Relaxed structures: TiTaWMo

One point defect at a time was put into TiTaWMo: Mo vacancy; Ti-on-W antisite; Mo-on-W antisite. The perfect cell has 32 atoms. Its lattice was held, and the atoms relaxed.

TiTaWMo (F-43m), relaxed in PBEsol:
{"group": "F-43m", "cell": {"a": 6.342}, "sites": [["Mo", "4c", 0.25, 0.25, 0.25], ["Ta", "4b", 0, 0, 0.5], ["Ti", "4a", 0, 0, 0], ["W", "4d", 0.25, 0.25, 0.75]]}

TiTaWMo (F-43m), relaxed in r2SCAN+SOC:
{"group": "F-43m", "cell": {"a": 6.387}, "sites": [["Mo", "4c", 0.25, 0.25, 0.25], ["Ta", "4b", 0, 0, 0.5], ["Ti", "4a", 0, 0, 0], ["W", "4d", 0.25, 0.25, 0.75]]}

A neutral Mo vacancy in TiTaWMo (F-43m), 32-atom cell, relaxed in r2SCAN:
{"group": "F-43m", "cell": {"a": 12.773}, "sites": [["Mo", "4b", 0, 0, 0.5], ["Mo", "24g", 0.0001, 0.25, 0.25], ["Ta", "16e", 0.1231, 0.1231, 0.8769], ["Ta", "16e", 0.1262, 0.1262, 0.3738], ["Ti", "16e", 0.1221, 0.1221, 0.1221], ["Ti", "16e", 0.1267, 0.1267, 0.6267], ["W", "4c", 0.25, 0.25, 0.25], ["W", "4d", 0.25, 0.25, 0.75], ["W", "24f", 0, 0, 0.2534]]}

A neutral Mo vacancy in TiTaWMo (F-43m), 32-atom cell, relaxed in PBEsol:
{"group": "F-43m", "cell": {"a": 12.684}, "sites": [["Mo", "4b", 0, 0, 0.5], ["Mo", "24g", 0, 0.25, 0.75], ["Ta", "16e", 0.123, 0.123, 0.877], ["Ta", "16e", 0.1262, 0.1262, 0.3738], ["Ti", "16e", 0.1221, 0.1221, 0.1221], ["Ti", "16e", 0.1266, 0.1266, 0.6266], ["W", "4c", 0.25, 0.25, 0.25], ["W", "4d", 0.25, 0.25, 0.75], ["W", "24f", 0, 0, 0.2532]]}

A neutral Mo vacancy in TiTaWMo (F-43m), 32-atom cell, relaxed in r2SCAN+SOC:
{"group": "F-43m", "cell": {"a": 12.774}, "sites": [["Mo", "4b", 0, 0, 0.5], ["Mo", "24g", 0.0003, 0.25, 0.25], ["Ta", "16e", 0.1233, 0.1233, 0.8767], ["Ta", "16e", 0.1262, 0.1262, 0.3738], ["Ti", "16e", 0.1219, 0.1219, 0.1219], ["Ti", "16e", 0.1266, 0.1266, 0.6266], ["W", "4c", 0.25, 0.25, 0.25], ["W", "4d", 0.25, 0.25, 0.75], ["W", "24f", 0, 0, 0.2534]]}

A neutral Ti-on-W antisite in TiTaWMo (F-43m), 32-atom cell, relaxed in r2SCAN:
{"group": "F-43m", "cell": {"a": 12.773}, "sites": [["Mo", "4a", 0, 0, 0], ["Mo", "4b", 0, 0, 0.5], ["Mo", "24g", 0.0032, 0.25, 0.75], ["Ta", "16e", 0.1235, 0.1235, 0.8765], ["Ta", "16e", 0.1252, 0.1252, 0.3748], ["Ti", "4d", 0.25, 0.25, 0.75], ["Ti", "16e", 0.1239, 0.1239, 0.6239], ["Ti", "16e", 0.1254, 0.1254, 0.1254], ["W", "4c", 0.25, 0.25, 0.25], ["W", "24f", 0, 0, 0.2501]]}

A neutral Ti-on-W antisite in TiTaWMo (F-43m), 32-atom cell, relaxed in PBEsol:
{"group": "F-43m", "cell": {"a": 12.684}, "sites": [["Mo", "4a", 0, 0, 0], ["Mo", "4b", 0, 0, 0.5], ["Mo", "24g", 0.0029, 0.25, 0.75], ["Ta", "16e", 0.1238, 0.1238, 0.8762], ["Ta", "16e", 0.1251, 0.1251, 0.3749], ["Ti", "4d", 0.25, 0.25, 0.75], ["Ti", "16e", 0.1239, 0.1239, 0.6239], ["Ti", "16e", 0.1253, 0.1253, 0.1253], ["W", "4c", 0.25, 0.25, 0.25], ["W", "24f", 0, 0, 0.25]]}

A neutral Ti-on-W antisite in TiTaWMo (F-43m), 32-atom cell, relaxed in r2SCAN+SOC:
{"group": "F-43m", "cell": {"a": 12.774}, "sites": [["Mo", "4a", 0, 0, 0], ["Mo", "4b", 0, 0, 0.5], ["Mo", "24g", 0.0031, 0.25, 0.75], ["Ta", "16e", 0.1236, 0.1236, 0.8764], ["Ta", "16e", 0.1252, 0.1252, 0.3748], ["Ti", "4d", 0.25, 0.25, 0.75], ["Ti", "16e", 0.1238, 0.1238, 0.6238], ["Ti", "16e", 0.1254, 0.1254, 0.1254], ["W", "4c", 0.25, 0.25, 0.25], ["W", "24f", 0, 0, 0.2501]]}

A neutral Mo-on-W antisite in TiTaWMo (F-43m), 32-atom cell, relaxed in r2SCAN:
{"group": "F-43m", "cell": {"a": 12.773}, "sites": [["Mo", "4a", 0, 0, 0], ["Mo", "4b", 0, 0, 0.5], ["Mo", "4d", 0.25, 0.25, 0.75], ["Mo", "24g", 0.001, 0.25, 0.25], ["Ta", "16e", 0.1249, 0.1249, 0.3751], ["Ta", "16e", 0.1253, 0.1253, 0.8747], ["Ti", "16e", 0.1248, 0.1248, 0.1248], ["Ti", "16e", 0.1254, 0.1254, 0.6254], ["W", "4c", 0.25, 0.25, 0.25], ["W", "24f", 0, 0, 0.25]]}

A neutral Mo-on-W antisite in TiTaWMo (F-43m), 32-atom cell, relaxed in PBEsol:
{"group": "F-43m", "cell": {"a": 12.684}, "sites": [["Mo", "4a", 0, 0, 0], ["Mo", "4b", 0, 0, 0.5], ["Mo", "4d", 0.25, 0.25, 0.75], ["Mo", "24g", 0.0009, 0.25, 0.25], ["Ta", "16e", 0.1249, 0.1249, 0.3751], ["Ta", "16e", 0.1254, 0.1254, 0.8746], ["Ti", "16e", 0.1248, 0.1248, 0.1248], ["Ti", "16e", 0.1254, 0.1254, 0.6254], ["W", "4c", 0.25, 0.25, 0.25], ["W", "24f", 0, 0, 0.2499]]}

A neutral Mo-on-W antisite in TiTaWMo (F-43m), 32-atom cell, relaxed in r2SCAN+SOC:
{"group": "F-43m", "cell": {"a": 12.774}, "sites": [["Mo", "4a", 0, 0, 0], ["Mo", "4b", 0, 0, 0.5], ["Mo", "4d", 0.25, 0.25, 0.75], ["Mo", "24g", 0.0011, 0.25, 0.25], ["Ta", "16e", 0.1249, 0.1249, 0.3751], ["Ta", "16e", 0.1254, 0.1254, 0.8746], ["Ti", "16e", 0.1248, 0.1248, 0.1248], ["Ti", "16e", 0.1254, 0.1254, 0.6254], ["W", "4c", 0.25, 0.25, 0.25], ["W", "24f", 0, 0, 0.2499]]}
